Tetragonal BaAu3Ge from first principles

The starting structure is a calculated one from the Materials Cloud three-dimensional crystals database, as copied in the data set Massive Atomic Diversity.

The geometry is from PBEsol (420 eV cutoff) under symmetry constraints. Values from the machine-learned potential SevenNet-0, r2SCAN and the hybrid HSE06 follow a separate relaxation.

Computing times, on virtual CPUs of a shared AMD EPYC server
Method | k-points | One run
PBEsol | 5×5×6 | 74 s on 1 CPU
r2SCAN | 5×5×6 | 46 s on 1 CPU
HSE06 | 5×5×6 | 47 s on 8 CPUs
SevenNet-0 | n/a | under 1 s on 1 CPU
One run is the wall time to compute the 10-atom cell from scratch, at fixed geometry with those k-points, plus any analysis of its bands, orbitals and charges, which differs between methods.

PBEsol: This metal's shear constants change too much with the k-mesh or smearing to give. HSE06 tends to make a metal's bands too wide and its moments too large, so a GGA is often nearer to measurement. The density of states is a broadened average over interpolated bands, and can be 20% or more from the value at the Fermi level itself.

The crystal is tetragonal, P4/nmm (No. 129, origin choice 1), with a = 6.376 Å, c = 5.555 Å. Its sites are Ge 2c (0, 1/2, 0.274); Ba 2a (0, 0, 0); Au 2c (1/2, 0, 0.181), 4e (1/4, 1/4, 1/2).

At 0 K, PBEsol finds no imaginary vibration at the zone centre, though SevenNet-0 finds a vibration that is very soft or unstable.

Property | PBEsol | SevenNet-0 | r2SCAN | HSE06
Formation energy (eV/atom) | −0.532 | −0.573 | −0.579 | −0.529
Bulk modulus (GPa) | 81 | 55 | 75 | 70
Density of states within 0.4 eV of E_F (states/eV per atom) | 0.38 | n/a | 0.36 | 0.34